Relaxed structures: TiW2CN2

In TiW2CN2, every W atom was replaced by V, Nb or Mo. Each began in the structure of TiW2CN2, and the atoms and the lattice relaxed within its symmetry.

TiW2CN2 (P-6m2), relaxed in PBE (VASP):
{"group": "P-6m2", "cell": {"a": 2.894, "c": 8.451}, "sites": [["C", "1e", "2/3", "1/3", 0], ["N", "2i", "2/3", "1/3", 0.3305], ["Ti", "1b", 0, 0, 0.5], ["W", "2g", 0, 0, 0.1679]]}

TiV2CN2 (P-6m2), spin-polarized, relaxed in PBE (VASP):
{"group": "P-6m2", "cell": {"a": 2.828, "c": 8.019}, "sites": [["C", "1e", "2/3", "1/3", 0], ["N", "2i", "2/3", "1/3", 0.3288], ["Ti", "1b", 0, 0, 0.5], ["V", "2g", 0, 0, 0.1641]]}

TiV2CN2 (P-6m2), spin-polarized, relaxed in r2SCAN (our DFT code) (doubtful):
{"group": "P-6m2", "cell": {"a": 2.818, "c": 7.985}, "sites": [["C", "1e", "2/3", "1/3", 0], ["N", "2i", "2/3", "1/3", 0.3283], ["Ti", "1b", 0, 0, 0.5], ["V", "2g", 0, 0, 0.1637]]}

TiNb2CN2 (P-6m2), relaxed in PBE (VASP):
{"group": "P-6m2", "cell": {"a": 2.978, "c": 8.432}, "sites": [["C", "1e", "2/3", "1/3", 0], ["N", "2i", "2/3", "1/3", 0.3412], ["Nb", "2g", 0, 0, 0.1693], ["Ti", "1b", 0, 0, 0.5]]}

TiNb2CN2 (P-6m2), relaxed in r2SCAN (our DFT code):
{"group": "P-6m2", "cell": {"a": 2.972, "c": 8.406}, "sites": [["C", "1e", "2/3", "1/3", 0], ["N", "2i", "2/3", "1/3", 0.3426], ["Nb", "2g", 0, 0, 0.1693], ["Ti", "1b", 0, 0, 0.5]]}

TiMo2CN2 (P-6m2), relaxed in PBE (VASP):
{"group": "P-6m2", "cell": {"a": 2.888, "c": 8.385}, "sites": [["C", "1e", "2/3", "1/3", 0], ["Mo", "2g", 0, 0, 0.1682], ["N", "2i", "2/3", "1/3", 0.3315], ["Ti", "1b", 0, 0, 0.5]]}

TiMo2CN2 (P-6m2), relaxed in r2SCAN (our DFT code):
{"group": "P-6m2", "cell": {"a": 2.878, "c": 8.357}, "sites": [["C", "1e", "2/3", "1/3", 0], ["Mo", "2g", 0, 0, 0.1682], ["N", "2i", "2/3", "1/3", 0.3316], ["Ti", "1b", 0, 0, 0.5]]}

TiV2CN2 (P-6m2), held on the lattice of TiW2CN2, spin-polarized, relaxed in PBEsol (our DFT code):
{"group": "P-6m2", "cell": {"a": 2.866, "c": 8.368}, "sites": [["C", "1e", "2/3", "1/3", 0], ["N", "2i", "2/3", "1/3", 0.3284], ["Ti", "1b", 0, 0, 0.5], ["V", "2g", 0, 0, 0.1645]]}

TiV2CN2 (P-6m2), held on the lattice of TiW2CN2, spin-polarized, relaxed in PBE (VASP):
{"group": "P-6m2", "cell": {"a": 2.894, "c": 8.451}, "sites": [["C", "1e", "2/3", "1/3", 0], ["N", "2i", "2/3", "1/3", 0.3286], ["Ti", "1b", 0, 0, 0.5], ["V", "2g", 0, 0, 0.1639]]}

TiV2CN2 (P-6m2), held on the lattice of TiW2CN2, spin-polarized, relaxed in r2SCAN (our DFT code):
{"group": "P-6m2", "cell": {"a": 2.879, "c": 8.411}, "sites": [["C", "1e", "2/3", "1/3", 0], ["N", "2i", "2/3", "1/3", 0.3284], ["Ti", "1b", 0, 0, 0.5], ["V", "2g", 0, 0, 0.1634]]}
